BaY2Hg4 (Immm)

BaY2Hg4 was derived from BaSr2Ag4 (Immm) by replacing Ag by Hg, then replacing Sr by Y.

Structure relaxed by r2SCAN in our DFT code. Relaxed separately: the hybrid HSE06 (our DFT code), PBEsol (our DFT code) and the machine-learned potential SevenNet-l3i5.

Computing times, on virtual CPUs of a shared AMD EPYC server
Method | k-points | One run
r2SCAN (our DFT code) | 9×9×9 | 3 min on 1 CPU
PBEsol (our DFT code) | 9×9×9 | 1.7 min on 1 CPU
MGGAC (VASP) | 9×9×9 | not given
r2SCAN+SOC (our DFT code) | 9×9×9 | 2.4 min on 6 CPUs
HSE06 (our DFT code) | 7×7×7 | 72 s on 12 CPUs
SevenNet-l3i5 | n/a | under 1 s on 1 CPU
One run is the wall time to compute the 7-atom cell from scratch, at fixed geometry with those k-points, plus any analysis of its bands, orbitals and charges, which differs between methods.

HSE06 tends to make a metal's bands too wide and its moments too large, so a GGA is often nearer to measurement. The density of states is a broadened average over interpolated bands, and can be 20% or more from the value at the Fermi level itself.

Property | r2SCAN | HSE06 | PBEsol | SevenNet-l3i5
Formation energy (eV/atom) | −0.557 | −0.548 | −0.560 | −0.474
Volume per atom (Å³) | 28.07 | 28.31 | 26.85 | 29.86
Bulk modulus (GPa) | n/a | n/a | n/a | 41
Density of states at E_F (states/eV per atom) | 0.69 | 0.59 | 0.75 | n/a

It has no band gap in r2SCAN, and the states at the Fermi level are mainly Y d and Hg p. It has none in HSE06 either.

At 0 K, SevenNet-l3i5 finds no imaginary vibration in a supercell of 56 atoms.

data_BaY2Hg4
_symmetry_space_group_name_H-M 'Immm'
_symmetry_Int_Tables_number 71
_cell_length_a 3.807
_cell_length_b 4.963
_cell_length_c 20.799
_cell_angle_alpha 90
_cell_angle_beta 90
_cell_angle_gamma 90
loop_
_atom_site_label
_atom_site_fract_x
_atom_site_fract_y
_atom_site_fract_z
Y1 0 0.5 0.1922
Hg1 0 0 0.4269
Hg2 0.5 0 0.1609
Ba1 0 0 0